Relaxed structures: Pt2Ni2GeSi3

In strained Pt2Ni2GeSi3, one Si atom in 12 (next to 4 Ge, 5 Ni and 1 Pt) was replaced by Co, Ga or Sb. All runs used one cell of 32 atoms, in which the atoms and the lattice normal to the strained plane relaxed.

Pt2Ni2GeSi3 (P4mm), under -2% of biaxial strain in the (001) plane, relaxed in PBE:
{"group": "P4mm", "cell": {"a": 3.291, "c": 10.005}, "sites": [["Ge", "1b", 0.5, 0.5, 0.0626], ["Ni", "1a", 0, 0, 0.6695], ["Ni", "1b", 0.5, 0.5, 0.8223], ["Pt", "1a", 0, 0, 0.1648], ["Pt", "1b", 0.5, 0.5, 0.3498], ["Si", "1a", 0, 0, 0.4359], ["Si", "1a", 0, 0, 0.902], ["Si", "1b", 0.5, 0.5, 0.5931]]}

Co substituting for Si (next to 4 Ge, 5 Ni and 1 Pt) in Pt2Ni2GeSi3 (P4mm), under -2% of biaxial strain in the (001) plane, 1 in 12, spin-polarized, relaxed in PBE:
{"group": "I4mm", "cell": {"a": 6.582, "c": 20.108}, "sites": [["Co", "2a", 0, 0, 0.0406], ["Ge", "8c", 0.237, 0.237, 0.9705], ["Ni", "2a", 0, 0, 0.1635], ["Ni", "2a", 0, 0, 0.668], ["Ni", "4b", 0, 0.5, 0.1654], ["Ni", "8c", 0.237, 0.237, 0.5904], ["Pt", "2a", 0, 0, 0.4262], ["Pt", "2a", 0, 0, 0.9055], ["Pt", "4b", 0, 0.5, 0.4182], ["Pt", "8c", 0.2423, 0.2423, 0.3244], ["Si", "2a", 0, 0, 0.2781], ["Si", "2a", 0, 0, 0.5484], ["Si", "2a", 0, 0, 0.7826], ["Si", "4b", 0, 0.5, 0.0499], ["Si", "4b", 0, 0.5, 0.2826], ["Si", "8c", 0.2482, 0.2482, 0.2034]]}

Ga substituting for Si (next to 4 Ge, 5 Ni and 1 Pt) in Pt2Ni2GeSi3 (P4mm), under -2% of biaxial strain in the (001) plane, 1 in 12, relaxed in PBE:
{"group": "I4mm", "cell": {"a": 6.582, "c": 20.077}, "sites": [["Ga", "2a", 0, 0, 0.0491], ["Ge", "8c", 0.2485, 0.2485, 0.9682], ["Ni", "2a", 0, 0, 0.1675], ["Ni", "2a", 0, 0, 0.6667], ["Ni", "4b", 0, 0.5, 0.1651], ["Ni", "8c", 0.2395, 0.2395, 0.5895], ["Pt", "2a", 0, 0, 0.4185], ["Pt", "2a", 0, 0, 0.9149], ["Pt", "4b", 0, 0.5, 0.4169], ["Pt", "8c", 0.2491, 0.2491, 0.3248], ["Si", "2a", 0, 0, 0.2823], ["Si", "2a", 0, 0, 0.5482], ["Si", "2a", 0, 0, 0.7823], ["Si", "4b", 0, 0.5, 0.049], ["Si", "4b", 0, 0.5, 0.2821], ["Si", "8c", 0.2496, 0.2496, 0.2035]]}

Sb substituting for Si (next to 4 Ge, 5 Ni and 1 Pt) in Pt2Ni2GeSi3 (P4mm), under -2% of biaxial strain in the (001) plane, 1 in 12, relaxed in PBE:
{"group": "I4mm", "cell": {"a": 6.582, "c": 20.373}, "sites": [["Ge", "8c", 0.2456, 0.2456, 0.4665], ["Ni", "2a", 0, 0, 0.1737], ["Ni", "2a", 0, 0, 0.668], ["Ni", "4b", 0, 0.5, 0.1665], ["Ni", "8c", 0.2318, 0.2318, 0.5891], ["Pt", "2a", 0, 0, 0.4125], ["Pt", "2a", 0, 0, 0.9136], ["Pt", "4b", 0, 0.5, 0.4174], ["Pt", "8c", 0.2482, 0.2482, 0.8243], ["Sb", "2a", 0, 0, 0.052], ["Si", "2a", 0, 0, 0.2851], ["Si", "2a", 0, 0, 0.5462], ["Si", "2a", 0, 0, 0.7814], ["Si", "4b", 0, 0.5, 0.0503], ["Si", "4b", 0, 0.5, 0.2818], ["Si", "8c", 0.2492, 0.2492, 0.704]]}
